Relaxed structures: NbO2

The crystal structure of NbO2 was changed from C2/m to rutile, anatase, fluorite or I41/a. The composition was held, and the atoms and the lattice relaxed within each structure's symmetry.

NbO2 (I41/amd), unstable to distortion according to a learned potential, relaxed in PBEsol (VASP):
{"group": "I4_1/amd", "origin": 2, "cell": {"a": 4.002, "c": 8.708}, "sites": [["Nb", "4a", 0, 0.25, 0.875], ["O", "8e", 0, 0.25, 0.1204]]}

NbO2 (Fm-3m), relaxed in PBEsol (VASP):
{"group": "Fm-3m", "cell": {"a": 4.944}, "sites": [["Nb", "4a", 0, 0, 0], ["O", "8c", 0.25, 0.25, 0.25]]}
